Computed properties of Zr2Cr2CN3 (Imm2)

This crystal was derived from Zr2Mo2CN3 (Imm2; itself made from MoN by substitution) by replacing Mo by Cr.

VASP relaxed the cell in PBEsol, with PBE PAW potentials (C, N, Cr_pv, Zr_sv), a 520 eV cutoff, Gaussian smearing of 0.1 eV. That geometry also served for r2SCAN (VASP) and r2SCAN-L (VASP). A copy was also relaxed with the machine-learned potential SevenNet-l3i5.

Computing times, on virtual CPUs of a shared Intel Xeon server
Method | k-points | One run
PBEsol (VASP) | 13×13×13 | not given
r2SCAN (VASP) | 13×13×13 | not given
r2SCAN-L (VASP) | 13×13×13 | not given
SevenNet-l3i5 | n/a | under 1 s on 1 CPU
PBEsol+DMFT (w2dynamics) | 12×12×12 | 8.6 min on 8 CPUs
One run is the wall time to compute the 8-atom cell from scratch, at fixed geometry with those k-points, plus any analysis of its bands, orbitals and charges, which differs between methods. DMFT's k-points and times are for primitive cells, which can have fewer atoms, and one run covers its bands and all the iterations of its loop.

The formation energy's elemental references include diamond-cubic C. r2SCAN-L is an orbital-free form of r2SCAN, which takes the density's Laplacian in place of the kinetic energy density. The density of states is a broadened average over interpolated bands, and can be 20% or more from the value at the Fermi level itself. Bulk Zr2Cr2CN3 was computed with parallel spins. At its relaxed geometry under PBEsol, one antiparallel start ends within 15 meV per magnetic atom, so the true order is left open.

data_Zr2Cr2CN3
_symmetry_space_group_name_H-M 'Imm2'
_symmetry_Int_Tables_number 44
_cell_length_a 2.984
_cell_length_b 11.324
_cell_length_c 4.899
_cell_angle_alpha 90
_cell_angle_beta 90
_cell_angle_gamma 90
loop_
_atom_site_label
_atom_site_fract_x
_atom_site_fract_y
_atom_site_fract_z
C1 0 0 0.3548
N1 0 0.2935 0.5561
N2 0 0.5 0.3556
Zr1 0 0.3549 0.047
Cr1 0 0.1026 0.0417

At 0 K, SevenNet-l3i5 finds it unstable, with imaginary vibration in a supercell of 32 atoms (down to 46i cm⁻¹).

Property | Method and value
Formation energy (eV/atom) | PBEsol gives −0.868, SevenNet-l3i5 gives −0.714
Spin moment per atom (μB) | PBEsol gives 0.14, r2SCAN gives 0.32, r2SCAN-L gives 0.20
Volume per atom (Å³) | PBEsol gives 10.35, SevenNet-l3i5 gives 10.79
Bulk modulus (GPa) | SevenNet-l3i5 gives 207
Density of states at E_F (states/eV per atom) | PBEsol gives 0.47, r2SCAN gives 0.43, r2SCAN-L gives 0.43

It has no band gap in PBEsol, and the states at the Fermi level are mainly Cr d. Dynamical mean-field theory (PBEsol+DMFT in w2dynamics; U = 5.7 eV and J = 0.7 eV on Cr d; a static U of 6 eV on N p) describes the paramagnet at 600 K. Such results depend on U and J, and some true Mott insulators stay metals. The paramagnet is a metal whose quasiparticles are damped, so its mass enhancement is rough. It has a mass enhancement of 1.6 and no large unscreened d moment.